Relaxed structures: SnGe6Si3

A uniaxial stress strained SnGe6Si3 along [100]. Positive strain is tensile. Indices refer to the conventional cell of the ordered crystal (Cm). The atoms and the rest of the lattice relaxed, so that the only stress is the imposed one.

SnGe6Si3 (Cm), -1.2% uniaxial strain along [100], relaxed in PBEsol:
{"group": "Cm", "cell": {"a": 13.151, "b": 4.018, "c": 9.839, "beta": 119.09}, "sites": [["Ge", "2a", 0.0015, 0, 0.7546], ["Ge", "2a", 0.0891, 0.5, 0.1539], ["Ge", "2a", 0.1994, 0, 0.7887], ["Ge", "2a", 0.4001, 0, 0.6072], ["Ge", "2a", 0.4131, 0, 0.3679], ["Ge", "2a", 0.4955, 0.5, 0.0001], ["Si", "2a", 0.1066, 0.5, 0.4084], ["Si", "2a", 0.1993, 0, 0.5436], ["Si", "2a", 0.2949, 0.5, 0.9301], ["Sn", "2a", 0.3006, 0.5, 0.1955]]}

SnGe6Si3 (Cm), +1.2% uniaxial strain along [100], relaxed in PBEsol:
{"group": "Cm", "cell": {"a": 13.471, "b": 4.008, "c": 9.863, "beta": 119.95}, "sites": [["Ge", "2a", 0.0057, 0, 0.0009], ["Ge", "2a", 0.0857, 0.5, 0.6318], ["Ge", "2a", 0.1008, 0.5, 0.3941], ["Ge", "2a", 0.3014, 0.5, 0.2111], ["Ge", "2a", 0.4098, 0, 0.8458], ["Ge", "2a", 0.4978, 0.5, 0.2454], ["Si", "2a", 0.204, 0, 0.0688], ["Si", "2a", 0.2998, 0.5, 0.4556], ["Si", "2a", 0.3943, 0, 0.5917], ["Sn", "2a", 0.2007, 0, 0.8047]]}

SnGe6Si3 (Cm), +2.4% uniaxial strain along [100], relaxed in PBEsol:
{"group": "Cm", "cell": {"a": 13.63, "b": 4.004, "c": 9.879, "beta": 120.39}, "sites": [["Ge", "2a", 0.0063, 0, 0.0013], ["Ge", "2a", 0.0851, 0.5, 0.6316], ["Ge", "2a", 0.1012, 0.5, 0.3946], ["Ge", "2a", 0.3018, 0.5, 0.2111], ["Ge", "2a", 0.4093, 0, 0.8457], ["Ge", "2a", 0.4975, 0.5, 0.2453], ["Si", "2a", 0.2035, 0, 0.0683], ["Si", "2a", 0.2994, 0.5, 0.4552], ["Si", "2a", 0.3946, 0, 0.5918], ["Sn", "2a", 0.2013, 0, 0.8049]]}

SnGe6Si3 (Cm), +2.4% uniaxial strain along [100], other dimensions held, relaxed in PBEsol:
{"group": "Cm", "cell": {"a": 13.63, "b": 4.013, "c": 9.908, "beta": 120.1}, "sites": [["Ge", "2a", 0.0061, 0, 0.0012], ["Ge", "2a", 0.0853, 0.5, 0.6318], ["Ge", "2a", 0.1011, 0.5, 0.3946], ["Ge", "2a", 0.3016, 0.5, 0.211], ["Ge", "2a", 0.4094, 0, 0.8457], ["Ge", "2a", 0.4977, 0.5, 0.2455], ["Si", "2a", 0.2036, 0, 0.0683], ["Si", "2a", 0.2995, 0.5, 0.4553], ["Si", "2a", 0.3946, 0, 0.5918], ["Sn", "2a", 0.2011, 0, 0.8047]]}
